Crystal record: CrMo7 (P4/mmm)

This crystal was built from VMo7 (P4/mmm) by replacing V by Cr.

Method
Structure relaxed by r2SCAN in the program VASP. Also run on that structure: rVV10 (VASP). Relaxed separately: PBEsol (Quantum ESPRESSO) and the machine-learned potential PET-OMat-S.

Computing times, on virtual CPUs of a shared Intel Xeon server
Method | k-points | One run
r2SCAN (VASP) | 9×9×7 | not given
PBEsol (Quantum ESPRESSO) | 9×9×7 | 3.2 min on 8 CPUs
rVV10 (VASP) | 9×9×7 | not given
TASK (VASP) | 9×9×7 | not given
PET-OMat-S | n/a | under 1 s on 1 CPU
One run is the wall time to compute the 8-atom cell from scratch, at fixed geometry with those k-points, plus any analysis of its bands, orbitals and charges, which differs between methods.

The properties listed below are for a state with no moment on Cr. The density of states is a broadened average over interpolated bands, and can be 20% or more from the value at the Fermi level itself. A review of the runs doubts the formation energy from r2SCAN (VASP), as a missing or small moment may come from starting with too little spin, or none.

Structure
The crystal is tetragonal (P4/mmm). Its primitive cell in extended XYZ format, in Å:
8
Lattice="4.4117 0 0 0 4.4117 0 0 0 6.2476" pbc="T T T"
Cr 0 0 0
Mo 0 0 3.124
Mo 2.206 2.206 0
Mo 2.206 2.206 3.124
Mo 0 2.206 1.536
Mo 0 2.206 4.711
Mo 2.206 0 1.536
Mo 2.206 0 4.711

Properties
Property | r2SCAN | PBEsol | PET-OMat-S | rVV10
Formation energy (eV/atom) | 0.075 | 0.035 | 0.038 | n/a
Volume per atom (Å³) | 15.20 | 14.82 | 15.30 | n/a
Bulk modulus (GPa) | n/a | n/a | 242 | n/a
Density of states at E_F (states/eV per atom) | 0.55 | 0.62 | n/a | 0.63

It has no band gap in r2SCAN, and the states at the Fermi level are mainly Mo d and Cr d.

Stability
At 0 K, PET-OMat-S finds no imaginary vibration in a supercell of 64 atoms. In r2SCAN it is unstable against its elements.